Computed properties of Ti4W4Co4NiPt3 (Immm)

This crystal was built from TiWCoPt (Pmmm; itself made from TiCo3 by substitution) by replacing 25% of the Pt by Ni in an ordered pattern.

VASP relaxed the cell in r2SCAN, with PBE PAW potentials (Ti_sv, Co, Ni, W_sv, Pt), a 450 eV cutoff, Gaussian smearing of 0.1 eV. A copy was also relaxed with PBEsol (VASP) and the machine-learned potential MACE-MPA-0.

Computing times, on virtual CPUs of a shared Intel Xeon server
Method | k-points | One run
r2SCAN (VASP) | 6×6×6 | 4.4 min on 16 CPUs
PBEsol (VASP) | 6×6×6 | 2.4 min on 8 CPUs
MACE-MPA-0 | n/a | under 1 s on 1 CPU
One run is the wall time to compute the 16-atom cell from scratch, at fixed geometry with those k-points, plus any analysis of its bands, orbitals and charges, which differs between methods.

The properties listed below are for a state with no moment on Co or Ni. The density of states is a broadened average over interpolated bands, and can be 20% or more from the value at the Fermi level itself.

Method | Formation energy (eV/atom) | Volume per atom (Å³) | Bulk modulus (GPa) | Density of states within 0.4 eV of E_F (states/eV per atom)
r2SCAN | −0.201 | 13.77 | n/a | 0.86
PBEsol | −0.285 | 13.51 | n/a | 0.91
MACE-MPA-0 | −0.274 | 14.10 | 232 | n/a

It has no band gap in r2SCAN, and the states at the Fermi level are mainly Co d, W d and Ti d. The force field EAM has no result, as it relaxes the crystal to another structure.

At 0 K, MACE-MPA-0 finds no imaginary vibration at the zone centre. Its r2SCAN energy of mixing from TiWCoPt and TiWCoNi in the Pmmm structure is +6 meV/atom.

data_Ti4W4Co4NiPt3
_symmetry_space_group_name_H-M 'Immm'
_symmetry_Int_Tables_number 71
_cell_length_a 7.323
_cell_length_b 7.646
_cell_length_c 7.869
_cell_angle_alpha 90
_cell_angle_beta 90
_cell_angle_gamma 90
loop_
_atom_site_label
_atom_site_fract_x
_atom_site_fract_y
_atom_site_fract_z
Ti1 0.252 0.2552 0
Co1 0.248 0 0.2514
W1 0 0.2425 0.2529
Ni1 0 0 0.5
Pt1 0.5 0 0
Pt2 0 0 0
Pt3 0 0.5 0